Relaxed structures: CsRbSnI6

A uniaxial stress strained CsRbSnI6 along [111]. Positive strain is tensile. The atoms and the rest of the lattice relaxed, so that the only stress is the imposed one.

CsRbSnI6 (F-43m), +0.75% uniaxial strain along [111], relaxed in PBEsol (VASP):
{"group": "R3m", "cell": {"a": 8.126, "c": 20.087}, "sites": [["Cs", "3a", 0, 0, 0.2496], ["I", "9b", 0.0007, 0.5003, 0.7493], ["I", "9b", 0.167, 0.334, 0.5841], ["Rb", "3a", 0, 0, 0.7502], ["Sn", "3a", 0, 0, 0]]}

CsRbSnI6 (F-43m), +1.5% uniaxial strain along [111], relaxed in PBEsol (VASP):
{"group": "R3m", "cell": {"a": 8.114, "c": 20.237}, "sites": [["Cs", "3a", 0, 0, 0.7507], ["I", "9b", 0.0003, 0.5002, 0.7488], ["I", "9b", 0.1669, 0.3337, 0.5844], ["Rb", "3a", 0, 0, 0.2497], ["Sn", "3a", 0, 0, 0]]}

CsRbSnI6 (F-43m), +2.25% uniaxial strain along [111], relaxed in PBEsol (VASP):
{"group": "R3m", "cell": {"a": 8.104, "c": 20.386}, "sites": [["Cs", "3a", 0, 0, 0.249], ["I", "9b", 0.0001, 0.5001, 0.7485], ["I", "9b", 0.1667, 0.3334, 0.5851], ["Rb", "3a", 0, 0, 0.7502], ["Sn", "3a", 0, 0, 0.0001]]}

CsRbSnI6 (F-43m), +2.25% uniaxial strain along [111], other dimensions held, relaxed in PBEsol (VASP):
{"group": "R3m", "cell": {"a": 8.14, "c": 20.386}, "sites": [["Cs", "3a", 0, 0, 0.7508], ["I", "9b", 0.0011, 0.5005, 0.7482], ["I", "9b", 0.1673, 0.3345, 0.5849], ["Rb", "3a", 0, 0, 0.2499], ["Sn", "3a", 0, 0, 0.9999]]}
